Relaxed structures: Hf3ZrO8

Biaxial strain was applied to Hf3ZrO8 in the (001) plane. Positive strain is tensile. The atoms and the rest of the lattice relaxed, so that the only stress is the imposed one.

Hf3ZrO8 (P-42m), -0.75% biaxial strain in the (001) plane, relaxed in r2SCAN:
{"group": "P-42m", "cell": {"a": 5.029, "c": 5.227}, "sites": [["Hf", "1d", 0.5, 0.5, 0], ["Hf", "2f", 0, 0.5, 0.5], ["O", "4n", 0.249, 0.249, 0.3036], ["O", "4n", 0.2517, 0.2517, 0.8021], ["Zr", "1a", 0, 0, 0]]}

Hf3ZrO8 (P-42m), -0.75% biaxial strain in the (001) plane, relaxed in PBE:
{"group": "P-42m", "cell": {"a": 5.065, "c": 5.288}, "sites": [["Hf", "1d", 0.5, 0.5, 0], ["Hf", "2f", 0, 0.5, 0.5], ["O", "4n", 0.2498, 0.2498, 0.3065], ["O", "4n", 0.2509, 0.2509, 0.8055], ["Zr", "1a", 0, 0, 0]]}

Hf3ZrO8 (P-42m), -1.5% biaxial strain in the (001) plane, relaxed in r2SCAN:
{"group": "P-42m", "cell": {"a": 4.991, "c": 5.247}, "sites": [["Hf", "1d", 0.5, 0.5, 0], ["Hf", "2f", 0, 0.5, 0.5], ["O", "4n", 0.2491, 0.2491, 0.303], ["O", "4n", 0.2516, 0.2516, 0.8015], ["Zr", "1a", 0, 0, 0]]}

Hf3ZrO8 (P-42m), -1.5% biaxial strain in the (001) plane, relaxed in PBE:
{"group": "P-42m", "cell": {"a": 5.027, "c": 5.308}, "sites": [["Hf", "1d", 0.5, 0.5, 0], ["Hf", "2f", 0, 0.5, 0.5], ["O", "4n", 0.2498, 0.2498, 0.3058], ["O", "4n", 0.2509, 0.2509, 0.8048], ["Zr", "1a", 0, 0, 0]]}

Hf3ZrO8 (P-42m), -2.25% biaxial strain in the (001) plane, relaxed in r2SCAN:
{"group": "P-42m", "cell": {"a": 4.953, "c": 5.269}, "sites": [["Hf", "1d", 0.5, 0.5, 0], ["Hf", "2f", 0, 0.5, 0.5], ["O", "4n", 0.2491, 0.2491, 0.3025], ["O", "4n", 0.2516, 0.2516, 0.801], ["Zr", "1a", 0, 0, 0]]}

Hf3ZrO8 (P-42m), -2.25% biaxial strain in the (001) plane, relaxed in PBE:
{"group": "P-42m", "cell": {"a": 4.988, "c": 5.331}, "sites": [["Hf", "1d", 0.5, 0.5, 0], ["Hf", "2f", 0, 0.5, 0.5], ["O", "4n", 0.2498, 0.2498, 0.3053], ["O", "4n", 0.2509, 0.2509, 0.8043], ["Zr", "1a", 0, 0, 0]]}

Hf3ZrO8 (P-42m), -2.25% biaxial strain in the (001) plane, other dimensions held, relaxed in r2SCAN:
{"group": "P-42m", "cell": {"a": 4.953, "c": 5.21}, "sites": [["Hf", "1d", 0.5, 0.5, 0], ["Hf", "2f", 0, 0.5, 0.5], ["O", "4n", 0.2492, 0.2492, 0.299], ["O", "4n", 0.2516, 0.2516, 0.7975], ["Zr", "1a", 0, 0, 0]]}

Hf3ZrO8 (P-42m), -2.25% biaxial strain in the (001) plane, other dimensions held, relaxed in PBE:
{"group": "P-42m", "cell": {"a": 4.988, "c": 5.269}, "sites": [["Hf", "1d", 0.5, 0.5, 0], ["Hf", "2f", 0, 0.5, 0.5], ["O", "4n", 0.2499, 0.2499, 0.3017], ["O", "4n", 0.2508, 0.2508, 0.8007], ["Zr", "1a", 0, 0, 0]]}
